Relaxed structures: MgCd2Zn3O6

One point defect at a time was put into MgCd2Zn3O6: Cd-on-Zn antisite (site 1 of 3); Cd vacancy (site 2 of 2); O interstitial. The perfect cell has 36 atoms. Its lattice was held, and the atoms relaxed.

MgCd2Zn3O6 (Cm), relaxed in r2SCAN:
{"group": "Cm", "cell": {"a": 12.381, "b": 3.339, "c": 7.937, "beta": 105.1}, "sites": [["Cd", "2a", 0.052, 0.5, 0.1113], ["Cd", "2a", 0.2207, 0, 0.4486], ["Mg", "2a", 0.2821, 0, 0.0449], ["O", "2a", 0.0872, 0, 0.5833], ["O", "2a", 0.165, 0, 0.1664], ["O", "2a", 0.2634, 0.5, 0.8984], ["O", "2a", 0.3314, 0.5, 0.527], ["O", "2a", 0.4202, 0, 0.2479], ["O", "2a", 0.4773, 0, 0.8314], ["Zn", "2a", 0.1083, 0.5, 0.7277], ["Zn", "2a", 0.3882, 0.5, 0.7775], ["Zn", "2a", 0.4435, 0.5, 0.3961]]}

MgCd2Zn3O6 (Cm), relaxed in PBE:
{"group": "Cm", "cell": {"a": 12.528, "b": 3.385, "c": 8.044, "beta": 105.07}, "sites": [["Cd", "2a", 0.0522, 0.5, 0.1109], ["Cd", "2a", 0.2211, 0, 0.4481], ["Mg", "2a", 0.2818, 0, 0.0453], ["O", "2a", 0.0877, 0, 0.5828], ["O", "2a", 0.1647, 0, 0.167], ["O", "2a", 0.2634, 0.5, 0.8999], ["O", "2a", 0.3312, 0.5, 0.5269], ["O", "2a", 0.4202, 0, 0.2471], ["O", "2a", 0.4773, 0, 0.8318], ["Zn", "2a", 0.1085, 0.5, 0.7274], ["Zn", "2a", 0.3877, 0.5, 0.7776], ["Zn", "2a", 0.4436, 0.5, 0.3957]]}

MgCd2Zn3O6 (Cm), relaxed in r2SCAN+rVV10:
{"group": "Cm", "cell": {"a": 12.351, "b": 3.326, "c": 7.911, "beta": 105.2}, "sites": [["Cd", "2a", 0.0519, 0.5, 0.1118], ["Cd", "2a", 0.22, 0, 0.4485], ["Mg", "2a", 0.2824, 0, 0.0446], ["O", "2a", 0.087, 0, 0.5835], ["O", "2a", 0.1653, 0, 0.1659], ["O", "2a", 0.2636, 0.5, 0.8982], ["O", "2a", 0.3312, 0.5, 0.5268], ["O", "2a", 0.4202, 0, 0.248], ["O", "2a", 0.4775, 0, 0.8313], ["Zn", "2a", 0.1085, 0.5, 0.7283], ["Zn", "2a", 0.3883, 0.5, 0.7776], ["Zn", "2a", 0.4434, 0.5, 0.3961]]}

A neutral Cd-on-Zn antisite (site 1 of 3) in MgCd2Zn3O6 (Cm), 36-atom cell, relaxed in r2SCAN:
36
Lattice="-2.0517 0 7.6676 -6.1903 -5.0089 0.0132 6.1903 -5.0089 -0.0132" pbc="T T T"
Mg -2.783 -5.009 0.343
Mg 3.355 -6.695 0.367
Mg 3.355 -3.323 0.367
Cd 0.403 -8.351 0.874
Cd 0.429 -5.009 0.859
Cd 0.403 -1.667 0.874
O 1.675 -6.694 1.295
O -4.486 -5.009 1.271
O 1.675 -3.324 1.295
O -1.506 -8.335 1.893
O -1.501 -5.009 1.895
O -1.506 -1.683 1.893
Zn -1.516 -6.668 3.031
Zn 4.708 -5.009 2.982
Zn -1.516 -3.349 3.031
Cd 1.801 -6.702 3.435
Cd -4.385 -5.009 3.432
Cd 1.801 -3.316 3.435
O 3.015 -5.009 3.872
O -3.169 -6.666 4.046
O -3.169 -3.352 4.046
O -0.117 -6.66 4.45
O -6.314 -5.009 4.486
O -0.117 -3.358 4.45
Zn -0.095 -8.319 5.561
Zn -0.198 -5.009 5.577
Zn -0.095 -1.699 5.561
Zn -2.98 -6.646 5.965
Cd 3.234 -5.009 5.984
Zn -2.98 -3.371 5.965
O -1.867 -8.192 6.401
O -2 -5.009 6.394
O -1.867 -1.826 6.401
O -4.757 -6.685 6.899
O -4.757 -3.333 6.899
O 1.262 -5.009 6.965

A neutral Cd-on-Zn antisite (site 1 of 3) in MgCd2Zn3O6 (Cm), 36-atom cell, relaxed in PBE:
36
Lattice="-2.0756 0 7.7713 -6.2641 -5.0774 0.013 6.2641 -5.0774 -0.013" pbc="T T T"
Mg 3.393 -6.786 0.374
Mg -2.821 -5.077 0.352
Mg 3.393 -3.369 0.374
Cd 0.414 -8.464 0.883
Cd 0.435 -5.077 0.867
Cd 0.414 -1.691 0.883
O 1.691 -6.783 1.313
O -4.544 -5.077 1.296
O 1.691 -3.372 1.313
O -1.519 -8.449 1.912
O -1.516 -5.077 1.915
O -1.519 -1.706 1.912
Zn 4.763 -5.077 3.021
Zn -1.532 -6.761 3.07
Zn -1.532 -3.394 3.07
Cd 1.828 -6.792 3.475
Cd -4.43 -5.077 3.479
Cd 1.828 -3.363 3.475
O 3.048 -5.077 3.926
O -3.209 -6.76 4.1
O -3.209 -3.395 4.1
O -0.11 -6.752 4.509
O -6.382 -5.077 4.543
O -0.11 -3.402 4.509
Zn -0.098 -8.434 5.636
Zn -0.098 -1.721 5.636
Zn -0.194 -5.077 5.651
Zn -3.02 -6.739 6.047
Zn -3.02 -3.416 6.047
Cd 3.263 -5.077 6.063
O -1.896 -8.311 6.49
O -2.024 -5.077 6.48
O -1.896 -1.844 6.49
O -4.817 -6.775 7.003
O -4.817 -3.38 7.003
O 1.278 -5.077 7.068

A neutral Cd-on-Zn antisite (site 1 of 3) in MgCd2Zn3O6 (Cm), 36-atom cell, relaxed in r2SCAN+rVV10:
36
Lattice="-2.0524 0 7.6398 -6.1755 -4.9892 0.0177 6.1755 -4.9892 -0.0177" pbc="T T T"
Mg -2.772 -4.989 0.339
Mg 3.348 -6.67 0.362
Mg 3.348 -3.309 0.362
Cd 0.397 -8.317 0.874
Cd 0.426 -4.989 0.861
Cd 0.397 -1.661 0.874
O 1.674 -6.669 1.288
O -4.473 -4.989 1.259
O 1.674 -3.309 1.288
O -1.506 -8.302 1.888
O -1.5 -4.989 1.887
O -1.506 -1.676 1.888
Zn -1.517 -6.642 3.02
Zn 4.694 -4.989 2.968
Zn -1.517 -3.337 3.02
Cd 1.789 -6.675 3.425
Cd -4.385 -4.989 3.415
Cd 1.789 -3.304 3.425
O 3.006 -4.989 3.856
O -3.166 -6.637 4.03
O -3.166 -3.341 4.03
O -0.124 -6.633 4.434
O -0.124 -3.346 4.434
O -6.302 -4.989 4.475
Zn -0.096 -8.287 5.541
Zn -0.096 -1.692 5.541
Zn -0.202 -4.989 5.558
Zn -2.977 -6.62 5.944
Zn -2.977 -3.358 5.944
Cd 3.224 -4.989 5.964
O -1.862 -8.158 6.377
O -1.998 -4.989 6.372
O -1.862 -1.821 6.377
O -4.747 -6.66 6.873
O 1.256 -4.989 6.937
O -4.747 -3.318 6.873

A neutral Cd vacancy (site 2 of 2) in MgCd2Zn3O6 (Cm), 36-atom cell, spin-polarized, relaxed in r2SCAN:
35
Lattice="-2.0517 0 7.6676 -6.1903 -5.0089 0.0132 6.1903 -5.0089 -0.0132" pbc="T T T"
Mg 3.408 -6.651 0.334
Mg 3.408 -3.367 0.334
Mg -2.759 -5.009 0.364
Cd 0.424 -8.241 0.843
Cd 0.424 -1.777 0.843
O -4.561 -5.009 1.221
O 1.711 -6.624 1.268
O 1.711 -3.394 1.268
O -1.483 -8.344 1.908
O -1.483 -1.673 1.908
O -1.695 -5.009 2.042
Zn -1.514 -6.67 3.046
Zn 4.717 -5.009 3.02
Zn -1.514 -3.348 3.046
Cd 1.765 -6.611 3.386
Cd -4.298 -5.009 3.375
Cd 1.765 -3.406 3.386
O 3.051 -5.009 4.028
O -3.207 -6.743 4.067
O -3.207 -3.274 4.067
O -0.126 -6.667 4.493
O -6.243 -5.009 4.459
O -0.126 -3.351 4.493
Zn -0.121 -8.358 5.569
Zn -0.121 -1.66 5.569
Zn -0.174 -5.009 5.657
Zn 3.239 -5.009 5.944
Zn -2.965 -6.676 5.987
Zn -2.965 -3.342 5.987
O -2.024 -5.009 6.33
O -1.971 -8.346 6.366
O -1.971 -1.671 6.366
O -4.762 -6.689 6.906
O 1.447 -5.009 6.855
O -4.762 -3.329 6.906

A neutral Cd vacancy (site 2 of 2) in MgCd2Zn3O6 (Cm), 36-atom cell, spin-polarized, relaxed in PBE:
35
Lattice="-2.0756 0 7.7713 -6.2641 -5.0774 0.013 6.2641 -5.0774 -0.013" pbc="T T T"
Mg 3.444 -6.749 0.343
Mg 3.444 -3.406 0.343
Mg -2.803 -5.077 0.371
Cd 0.433 -8.358 0.85
Cd 0.433 -1.797 0.85
O -4.618 -5.077 1.249
O 1.744 -6.753 1.3
O 1.744 -3.402 1.3
O -1.495 -8.458 1.93
O -1.495 -1.697 1.93
O -1.717 -5.077 2.063
Zn -1.533 -6.758 3.082
Zn 4.773 -5.077 3.057
Zn -1.533 -3.397 3.082
Cd 1.793 -6.707 3.427
Cd -4.354 -5.077 3.422
Cd 1.793 -3.448 3.427
O -3.248 -6.83 4.119
O 3.081 -5.077 4.083
O -3.248 -3.325 4.119
O -0.118 -6.761 4.545
O -6.319 -5.077 4.519
O -0.118 -3.394 4.545
Zn -0.121 -8.47 5.642
Zn -0.121 -1.684 5.642
Zn -0.177 -5.077 5.732
Zn 3.265 -5.077 6.026
Zn -3.002 -6.758 6.068
Zn -3.002 -3.397 6.068
O -2.043 -5.077 6.406
O -1.999 -8.461 6.453
O -1.999 -1.694 6.453
O -4.82 -6.776 7.006
O 1.458 -5.077 6.964
O -4.82 -3.379 7.006

A neutral Cd vacancy (site 2 of 2) in MgCd2Zn3O6 (Cm), 36-atom cell, spin-polarized, relaxed in r2SCAN+rVV10:
35
Lattice="-2.0524 0 7.6398 -6.1755 -4.9892 0.0177 6.1755 -4.9892 -0.0177" pbc="T T T"
Mg 3.397 -6.621 0.331
Mg 3.397 -3.357 0.331
Mg -2.745 -4.989 0.364
Cd 0.424 -8.201 0.845
Cd 0.424 -1.777 0.845
O 1.695 -6.569 1.249
O -4.548 -4.989 1.213
O 1.695 -3.409 1.249
O -1.482 -8.312 1.902
O -1.482 -1.666 1.902
O -1.679 -4.989 2.032
Zn -1.512 -6.644 3.036
Zn 4.705 -4.989 3.006
Zn -1.512 -3.335 3.036
Cd 1.75 -6.582 3.366
Cd -4.292 -4.989 3.364
Cd 1.75 -3.396 3.366
O 3.042 -4.989 4.008
O -3.203 -6.721 4.052
O -3.203 -3.257 4.052
O -6.229 -4.989 4.447
O -0.13 -6.639 4.479
O -0.13 -3.339 4.479
Zn -0.123 -8.325 5.552
Zn -0.181 -4.989 5.645
Zn -0.123 -1.653 5.552
Zn 3.228 -4.989 5.919
Zn -2.961 -6.65 5.969
Zn -2.961 -3.328 5.969
O -1.967 -8.314 6.343
O -2.024 -4.989 6.321
O -1.967 -1.664 6.343
O 1.444 -4.989 6.824
O -4.755 -6.665 6.885
O -4.755 -3.313 6.885

A neutral O interstitial in MgCd2Zn3O6 (Cm), 36-atom cell, relaxed in r2SCAN:
37
Lattice="-2.0517 0 7.6676 -6.1903 -5.0089 0.0132 6.1903 -5.0089 -0.0132" pbc="T T T"
Mg 3.402 -6.633 0.332
Mg -2.848 -4.954 0.448
Mg 3.342 -3.304 0.435
Cd 0.348 -8.293 0.869
Cd 0.348 -4.974 0.869
Cd 0.47 -1.624 0.874
O 1.68 -6.633 1.239
O -4.542 -4.906 1.397
O 1.649 -3.352 1.384
O -1.502 -1.624 1.891
O -1.526 -8.317 1.968
O -1.526 -4.95 1.968
Zn -1.478 -6.633 3.04
Zn 4.644 -4.975 3.006
Zn -1.546 -3.283 3.019
Cd 1.805 -6.633 3.395
Cd -4.357 -4.968 3.525
Cd 1.833 -3.29 3.512
O -3.13 -6.633 4.069
O 3.014 -4.992 4.069
O -3.176 -3.266 4.082
O -6.33 -4.962 4.438
O -0.14 -3.296 4.425
O -0.099 -6.633 4.504
Zn -0.456 -1.625 5.372
Zn -0.065 -8.346 5.576
Zn -0.065 -4.921 5.576
Zn -2.604 -6.633 5.887
Zn 3.188 -4.928 5.987
Zn -3.002 -3.33 6
O -1.864 -8.369 6.374
O -1.864 -4.897 6.374
O -2.109 -1.625 6.427
O 1.424 -4.923 6.923
O -4.766 -3.335 6.936
O -5.53 -6.633 7.034
O -4.031 -6.633 7.287

A neutral O interstitial in MgCd2Zn3O6 (Cm), 36-atom cell, relaxed in PBE:
37
Lattice="-2.0756 0 7.7713 -6.2641 -5.0774 0.013 6.2641 -5.0774 -0.013" pbc="T T T"
Mg 3.438 -6.724 0.344
Mg 3.384 -3.35 0.441
Mg -2.88 -5.021 0.454
Cd 0.368 -8.406 0.881
Cd 0.368 -5.042 0.881
Cd 0.472 -1.647 0.881
O 1.701 -6.724 1.274
O -4.597 -4.98 1.412
O 1.668 -3.391 1.399
O -1.517 -1.647 1.915
O -1.534 -8.432 1.985
O -1.534 -5.016 1.985
Zn 4.704 -5.039 3.046
Zn -1.494 -6.724 3.077
Zn -1.561 -3.332 3.059
Cd 1.836 -6.724 3.452
Cd 1.854 -3.334 3.548
Cd -4.41 -5.037 3.561
O -3.172 -6.724 4.115
O 3.048 -5.052 4.122
O -3.216 -3.319 4.135
O -6.399 -5.029 4.498
O -0.135 -3.341 4.485
O -0.095 -6.724 4.561
Zn -0.449 -1.647 5.446
Zn -0.071 -8.458 5.654
Zn -0.071 -4.99 5.654
Zn -2.657 -6.724 5.962
Zn 3.22 -4.997 6.067
Zn -3.044 -3.374 6.08
O -1.894 -8.478 6.465
O -1.894 -4.97 6.465
O -2.132 -1.647 6.51
O 1.437 -4.995 7.027
O -4.827 -3.376 7.04
O -5.604 -6.724 7.137
O -4.089 -6.724 7.388

A neutral O interstitial in MgCd2Zn3O6 (Cm), 36-atom cell, relaxed in r2SCAN+rVV10:
37
Lattice="-2.0524 0 7.6398 -6.1755 -4.9892 0.0177 6.1755 -4.9892 -0.0177" pbc="T T T"
Mg 3.396 -6.607 0.324
Mg -2.843 -4.935 0.447
Mg 3.332 -3.291 0.429
Cd 0.338 -8.259 0.867
Cd 0.338 -4.955 0.867
Cd 0.467 -1.618 0.88
O 1.676 -6.607 1.223
O -4.53 -4.882 1.394
O 1.645 -3.343 1.377
O -1.501 -1.618 1.884
O -1.528 -8.285 1.964
O -1.528 -4.93 1.964
Zn -1.478 -6.607 3.029
Zn 4.627 -4.957 2.991
Zn -1.549 -3.269 3.008
Cd 1.79 -6.607 3.373
Cd -4.353 -4.947 3.519
Cd 1.822 -3.279 3.501
O -3.127 -6.607 4.054
O 3.003 -4.977 4.052
O -3.172 -3.248 4.07
O -6.32 -4.941 4.425
O -0.145 -3.284 4.407
O -0.103 -6.607 4.487
Zn -0.461 -1.618 5.352
Zn -0.064 -8.313 5.555
Zn -0.064 -4.902 5.555
Zn -2.597 -6.607 5.866
Zn 3.179 -4.908 5.965
Zn -2.997 -3.318 5.983
O -1.858 -8.338 6.348
O -1.858 -4.876 6.348
O -2.106 -1.618 6.409
O 1.42 -4.903 6.895
O -4.755 -3.323 6.912
O -5.519 -6.607 7.011
O -4.017 -6.607 7.263
